Relaxed structures: WS2

In WS2, a fraction x of the S atoms was replaced by Te. Every composition used one cell of 12 atoms with 8 of these sites, and the atoms and the lattice relaxed.

WS2 (P63/mmc), relaxed in r2SCAN+rVV10 (our DFT code):
{"group": "P6_3/mmc", "cell": {"a": 3.17, "c": 12.491}, "sites": [["S", "4f", "1/3", "2/3", 0.1249], ["W", "2d", "1/3", "2/3", 0.75]]}

WS2 (started in P63/mmc), relaxed in optPBE-vdW (VASP):
{"group": "Cmcm", "cell": {"a": 3.203, "b": 5.547, "c": 12.768}, "sites": [["S", "8f", 0, 0.3333, 0.6263], ["W", "4c", 0, 0.3334, 0.25]]}

WS2 (started in P63/mmc), relaxed in vdW-DF-C09 (SIESTA):
{"group": "Cmcm", "cell": {"a": 3.157, "b": 5.468, "c": 12.114}, "sites": [["S", "8f", 0, 0.333, 0.1192], ["W", "4c", 0, 0.3337, 0.75]]}

W4Te3S5 (Cm), relaxed in r2SCAN+rVV10 (our DFT code):
{"group": "Cm", "cell": {"a": 27.361, "b": 3.301, "c": 5.661, "beta": 99.12}, "sites": [["S", "2a", 0.0728, 0.5, 0.2775], ["S", "2a", 0.1834, 0, 0.862], ["S", "2a", 0.186, 0.5, 0.3644], ["S", "2a", 0.3193, 0.5, 0.141], ["S", "2a", 0.428, 0, 0.7245], ["Te", "2a", 0.0572, 0, 0.7648], ["Te", "2a", 0.3019, 0, 0.6264], ["Te", "2a", 0.4462, 0.5, 0.2358], ["W", "2a", 0.1286, 0.5, 0.9921], ["W", "2a", 0.1288, 0, 0.4807], ["W", "2a", 0.3738, 0, 0.0162], ["W", "2a", 0.3739, 0.5, 0.5147]]}

W4Te3S5 (Cm), relaxed in rVV10 (our DFT code):
{"group": "Cm", "cell": {"a": 27.355, "b": 3.352, "c": 5.739, "beta": 99.05}, "sites": [["S", "2a", 0.0714, 0.5, 0.2755], ["S", "2a", 0.1816, 0, 0.8583], ["S", "2a", 0.313, 0, 0.6363], ["S", "2a", 0.3157, 0.5, 0.1385], ["S", "2a", 0.4277, 0, 0.7223], ["Te", "2a", 0.0525, 0, 0.7644], ["Te", "2a", 0.1996, 0.5, 0.3732], ["Te", "2a", 0.444, 0.5, 0.2352], ["W", "2a", 0.1261, 0, 0.4851], ["W", "2a", 0.1263, 0.5, 0.9832], ["W", "2a", 0.371, 0.5, 0.5195], ["W", "2a", 0.3712, 0, 0.0083]]}

W4Te5S3 (Cm), relaxed in r2SCAN+rVV10 (our DFT code):
{"group": "Cm", "cell": {"a": 28.222, "b": 3.392, "c": 5.827, "beta": 98.85}, "sites": [["S", "2a", 0.1822, 0, 0.4729], ["S", "2a", 0.3213, 0, 0.0271], ["S", "2a", 0.424, 0.5, 0.6036], ["Te", "2a", 0.0613, 0, 0.3844], ["Te", "2a", 0.0645, 0.5, 0.8866], ["Te", "2a", 0.1973, 0.5, 0.987], ["Te", "2a", 0.3034, 0.5, 0.5163], ["Te", "2a", 0.4408, 0, 0.1178], ["W", "2a", 0.1299, 0.5, 0.2771], ["W", "2a", 0.1305, 0, 0.7616], ["W", "2a", 0.3724, 0, 0.7317], ["W", "2a", 0.3724, 0.5, 0.2339]]}

W4Te5S3 (Cm), relaxed in rVV10 (our DFT code):
{"group": "Cm", "cell": {"a": 28.225, "b": 3.447, "c": 5.913, "beta": 98.67}, "sites": [["S", "2a", 0.183, 0, 0.4704], ["S", "2a", 0.3206, 0, 0.0293], ["S", "2a", 0.4245, 0.5, 0.604], ["Te", "2a", 0.0602, 0, 0.3844], ["Te", "2a", 0.0636, 0.5, 0.8858], ["Te", "2a", 0.1988, 0.5, 0.985], ["Te", "2a", 0.302, 0.5, 0.5187], ["Te", "2a", 0.4418, 0, 0.1182], ["W", "2a", 0.1301, 0.5, 0.2758], ["W", "2a", 0.1309, 0, 0.7605], ["W", "2a", 0.3723, 0.5, 0.2354], ["W", "2a", 0.3723, 0, 0.7327]]}

W4Te5S3 (Cm), relaxed in optPBE-vdW (VASP):
{"group": "Cm", "cell": {"a": 28.82, "b": 3.436, "c": 5.897, "beta": 98.42}, "sites": [["S", "2a", 0.1816, 0, 0.4691], ["S", "2a", 0.3219, 0, 0.0308], ["S", "2a", 0.4233, 0.5, 0.6033], ["Te", "2a", 0.0619, 0, 0.385], ["Te", "2a", 0.0653, 0.5, 0.8874], ["Te", "2a", 0.1966, 0.5, 0.9829], ["Te", "2a", 0.3041, 0.5, 0.5203], ["Te", "2a", 0.4401, 0, 0.117], ["W", "2a", 0.1299, 0.5, 0.2758], ["W", "2a", 0.1306, 0, 0.7594], ["W", "2a", 0.3724, 0, 0.7335], ["W", "2a", 0.3724, 0.5, 0.2354]]}

W4Te5S3 (Cm), relaxed in vdW-DF-C09 (SIESTA):
{"group": "Cm", "cell": {"a": 27.427, "b": 3.39, "c": 5.797, "beta": 99.03}, "sites": [["S", "2a", 0.1845, 0, 0.4729], ["S", "2a", 0.3191, 0, 0.027], ["S", "2a", 0.4263, 0.5, 0.6066], ["Te", "2a", 0.0583, 0, 0.382], ["Te", "2a", 0.0612, 0.5, 0.8819], ["Te", "2a", 0.2014, 0.5, 0.9883], ["Te", "2a", 0.2997, 0.5, 0.5155], ["Te", "2a", 0.4437, 0, 0.1211], ["W", "2a", 0.1303, 0.5, 0.2748], ["W", "2a", 0.1311, 0, 0.7626], ["W", "2a", 0.3721, 0.5, 0.2355], ["W", "2a", 0.3724, 0, 0.7319]]}

W2Te3S (Cm), relaxed in r2SCAN+rVV10 (our DFT code):
{"group": "Cm", "cell": {"a": 28.666, "b": 3.441, "c": 5.946, "beta": 101.24}, "sites": [["S", "2a", 0.1791, 0, 0.845], ["S", "2a", 0.4295, 0, 0.7563], ["Te", "2a", 0.059, 0, 0.7345], ["Te", "2a", 0.0636, 0.5, 0.2331], ["Te", "2a", 0.1917, 0.5, 0.3547], ["Te", "2a", 0.31, 0, 0.6452], ["Te", "2a", 0.314, 0.5, 0.1495], ["Te", "2a", 0.4427, 0.5, 0.2721], ["W", "2a", 0.1272, 0, 0.4751], ["W", "2a", 0.1273, 0.5, 0.9494], ["W", "2a", 0.3776, 0.5, 0.5537], ["W", "2a", 0.3782, 0, 0.0313]]}

W2Te3S (Cm), relaxed in rVV10 (our DFT code):
{"group": "Cm", "cell": {"a": 28.718, "b": 3.497, "c": 6.04, "beta": 101.28}, "sites": [["S", "2a", 0.0698, 0.5, 0.2443], ["S", "2a", 0.3201, 0.5, 0.1541], ["Te", "2a", 0.0563, 0, 0.7281], ["Te", "2a", 0.1869, 0, 0.8515], ["Te", "2a", 0.1911, 0.5, 0.3556], ["Te", "2a", 0.3073, 0, 0.6446], ["Te", "2a", 0.4371, 0, 0.7666], ["Te", "2a", 0.4422, 0.5, 0.2651], ["W", "2a", 0.1217, 0.5, 0.9697], ["W", "2a", 0.1223, 0, 0.4462], ["W", "2a", 0.3726, 0, 0.0511], ["W", "2a", 0.3727, 0.5, 0.5233]]}

WTe2 (P63/mmc), relaxed in r2SCAN+rVV10 (our DFT code):
{"group": "P6_3/mmc", "cell": {"a": 3.539, "c": 14.21}, "sites": [["Te", "4f", "1/3", "2/3", 0.6234], ["W", "2c", "1/3", "2/3", 0.25]]}

WTe2 (started in P63/mmc), relaxed in optPBE-vdW (VASP):
{"group": "Cmcm", "cell": {"a": 3.586, "b": 6.211, "c": 14.542}, "sites": [["Te", "8f", 0, 0.3334, 0.1248], ["W", "4c", 0, 0.3333, 0.75]]}
